Relaxed structures: PtPdGeSi

One point defect at a time was put into PtPdGeSi: Pt-on-Ge antisite; Pd vacancy; N interstitial. The perfect cell has 32 atoms. Its lattice was held, and the atoms relaxed.

A neutral Pt-on-Ge antisite in PtPdGeSi (Pmn21), 32-atom cell, relaxed in PBEsol (Quantum ESPRESSO):
32
Lattice="0 5.6965 6.0508 0 -5.6965 6.0508 7.1263 -5.6965 0" pbc="T T T"
Ge 3.68 -3.194 0.51
Pt 1.78 -1.373 1.135
Pd 5.213 -4.453 2.068
Si 0 -0.357 2.511
Ge 1.725 -2.489 3.533
Ge 5.335 -2.479 3.484
Pt 0 1.406 4.211
Pt 3.422 -4.354 4.259
Pd 3.567 -7.077 4.872
Pd 3.559 -1.381 4.872
Pd 0 -1.278 4.858
Pd 0 4.313 4.871
Si 5.299 -5.27 5.512
Si 1.827 0.427 5.512
Si 1.569 -5.139 5.685
Si 5.557 0.558 5.685
Pt 0 -3.419 6.488
Ge 0 2.5 6.55
Ge 3.447 -3.194 6.561
Pt 5.314 -7.006 7.171
Pt 5.347 -1.373 7.186
Pt 1.813 -1.309 7.171
Pd 5.27 -4.281 7.857
Pd 1.856 1.416 7.857
Pd 1.913 -4.453 8.119
Si 0 -0.486 8.456
Si 3.595 -6.123 8.603
Si 3.532 -0.426 8.603
Ge 1.792 -2.479 9.535
Ge 5.401 -2.489 9.584
Pt 0 1.255 9.999
Pt 3.705 -4.354 10.309

A neutral Pd vacancy in PtPdGeSi (Pmn21), 32-atom cell, relaxed in PBEsol (Quantum ESPRESSO):
31
Lattice="0 5.6965 6.0508 0 -5.6965 6.0508 7.1263 -5.6965 0" pbc="T T T"
Ge 3.599 -3.204 0.5
Pt 1.782 -1.266 1.186
Pd 5.446 -4.309 1.848
Si 0.029 -0.352 2.501
Ge 1.782 -2.487 3.518
Ge 5.362 -2.475 3.543
Pt 3.595 -4.336 4.134
Pt 0.017 1.343 4.189
Pd 3.486 -7.057 4.887
Pd 7.125 -7.089 4.931
Pd 3.564 -1.392 4.931
Pd 0.077 4.336 4.887
Si 5.332 -5.316 5.543
Si 1.782 0.395 5.548
Si 5.358 0.38 5.543
Si 1.782 -5.209 5.594
Ge 0.205 -3.285 6.61
Ge 3.358 -3.285 6.61
Ge 7.09 -3.204 6.55
Pt 5.312 -7.048 7.225
Pt 5.377 -1.351 7.225
Pt 1.782 -1.339 7.248
Pd 5.244 -4.309 7.899
Pd 1.782 1.392 7.892
Si 7.102 -6.085 8.567
Si 3.534 -6.048 8.552
Si 3.588 -0.388 8.567
Ge 1.782 -2.655 9.456
Ge 5.328 -2.475 9.594
Pt 3.546 -4.354 10.24
Pt 7.095 -4.336 10.184

A neutral N interstitial in PtPdGeSi (Pmn21), 32-atom cell, relaxed in PBEsol (Quantum ESPRESSO):
33
Lattice="0 5.6965 6.0508 0 -5.6965 6.0508 7.1263 -5.6965 0" pbc="T T T"
Pt 1.638 -1.434 1.268
Pd 5.276 -4.351 1.867
Si 3.509 -0.528 2.477
Si 6.997 -6.152 2.563
Ge 1.663 -2.514 3.567
Ge 5.356 -2.514 3.567
Pt 7.055 -4.385 4.179
Pt 3.509 -4.236 4.206
Pd 6.902 -7.116 4.872
Pd 3.509 -1.465 4.89
Pd 0.116 4.277 4.872
Pd 3.509 -6.722 5.37
Si 1.696 0.335 5.492
Si 5.322 0.335 5.492
Si 1.692 -5.26 5.603
Si 5.326 -5.26 5.603
Ge 3.509 2.467 6.419
Ge 7.078 -8.958 6.549
Ge 7.067 -3.262 6.549
Ge 3.509 -3.216 6.597
Pt 1.645 -1.357 7.103
Pt 5.374 -1.357 7.103
Pt 5.381 -7.13 7.319
Pd 1.722 -4.395 7.929
Pd 5.296 -4.395 7.929
Pd 1.743 1.345 7.918
Si 3.509 -0.251 8.348
Si 0.021 -0.455 8.613
N 3.509 -1.618 9.413
Ge 1.867 -2.562 9.538
Ge 5.151 -2.562 9.538
Pt 3.509 -4.551 10.221
Pt 7.09 -4.385 10.23
